Relaxed structures: WS2

Shear strain was applied to WS2 between [11-20] and [0001]. The strain is the decrease of the right angle between them, in hundredths of a radian. Only the atoms relaxed in the strained cells.

WS2 (R3m), relaxed in r2SCAN+D3(BJ)+SOC (our DFT code):
{"group": "R3m", "cell": {"a": 3.169, "c": 18.581}, "sites": [["S", "3a", 0, 0, 0.582], ["S", "3a", 0, 0, 0.7499], ["W", "3a", 0, 0, 0.9993]]}

WS2 (R3m), +2.25% shear strain between [11-20] and [0001], relaxed in HSE06+D3 (VASP):
3
Lattice="1.5722 0.0184 2.7232 1.5722 0.0184 -2.7232 -1.5038 6.2911 0.9077" pbc="T T T"
S 1.555 1.587 -0.908
W 0 0.013 0
S 0.086 4.766 0

WS2 (R3m), +2.25% shear strain between [11-20] and [0001], relaxed in rVV10 (our DFT code):
3
Lattice="1.6081 0.0181 2.7853 1.6081 0.0181 -2.7853 -1.5381 6.2011 0.9284" pbc="T T T"
S 1.592 1.614 -0.929
W 0 0.012 0
S 0.086 4.649 0

WS2 (R3m), +4.5% shear strain between [11-20] and [0001], relaxed in HSE06+D3 (VASP):
3
Lattice="1.5722 0.0367 2.7232 1.5722 0.0367 -2.7232 -1.4354 6.2728 0.9077" pbc="T T T"
S 1.538 1.605 -0.908
W 0 0.013 0
S 0.171 4.767 0.001

WS2 (R3m), +4.5% shear strain between [11-20] and [0001], relaxed in rVV10 (our DFT code):
3
Lattice="1.6081 0.0362 2.7853 1.6081 0.0362 -2.7853 -1.4682 6.183 0.9284" pbc="T T T"
S 1.576 1.631 -0.929
W 0 0.012 0
S 0.172 4.65 0.001

WS2 (R3m), +4.5% shear strain between [11-20] and [0001], relaxed in r2SCAN+D3(BJ) (our DFT code):
3
Lattice="1.5846 0.036 2.7446 1.5846 0.036 -2.7446 -1.4468 6.1584 0.9149" pbc="T T T"
S 1.553 1.607 -0.916
W 0 0.012 0
S 0.17 4.649 0.001

WS2 (R3m), +4.5% shear strain between [11-20] and [0001], relaxed in r2SCAN+D3(BJ)+SOC (our DFT code):
3
Lattice="1.5842 0.036 2.744 1.5842 0.036 -2.744 -1.4464 6.1562 0.9147" pbc="T T T"
S 1.552 1.607 -0.916
W 0 0.012 0
S 0.17 4.646 0.001

WS2 (R3m), +4.5% shear strain between [11-20] and [0001], relaxed in vdW-DF-cx (SIESTA):
3
Lattice="1.5819 0.0355 2.7399 1.5819 0.0355 -2.7399 -1.4443 6.0708 0.9133" pbc="T T T"
S 1.551 1.627 -0.914
W 0 0.012 0
S 0.169 4.54 0.001

WS2 (R3m), +6.75% shear strain between [11-20] and [0001], relaxed in HSE06+D3 (VASP):
3
Lattice="1.5722 0.0551 2.7232 1.5722 0.0551 -2.7232 -1.3671 6.2544 0.9077" pbc="T T T"
S 1.521 1.622 -0.909
W 0 0.013 0
S 0.257 4.768 0.001

WS2 (R3m), +6.75% shear strain between [11-20] and [0001], relaxed in rVV10 (our DFT code):
3
Lattice="1.6081 0.0543 2.7853 1.6081 0.0543 -2.7853 -1.3982 6.1649 0.9284" pbc="T T T"
S 1.56 1.648 -0.931
W 0.001 0.012 0
S 0.259 4.651 0.002

WS2 (R3m), +6.75% shear strain between [11-20] and [0001], relaxed in r2SCAN+D3(BJ) (our DFT code):
3
Lattice="1.5846 0.0541 2.7446 1.5846 0.0541 -2.7446 -1.3778 6.1404 0.9149" pbc="T T T"
S 1.536 1.624 -0.917
W 0.001 0.012 0
S 0.256 4.65 0.002

WS2 (R3m), +6.75% shear strain between [11-20] and [0001], relaxed in r2SCAN+D3(BJ)+SOC (our DFT code):
3
Lattice="1.5842 0.0541 2.744 1.5842 0.0541 -2.744 -1.3775 6.1382 0.9147" pbc="T T T"
S 1.536 1.624 -0.917
W 0.001 0.012 0
S 0.255 4.648 0.002

WS2 (R3m), +6.75% shear strain between [11-20] and [0001], relaxed in vdW-DF-cx (SIESTA):
3
Lattice="1.5819 0.0533 2.7399 1.5819 0.0533 -2.7399 -1.3755 6.053 0.9133" pbc="T T T"
S 1.535 1.643 -0.916
W 0.001 0.012 0
S 0.254 4.542 0.003
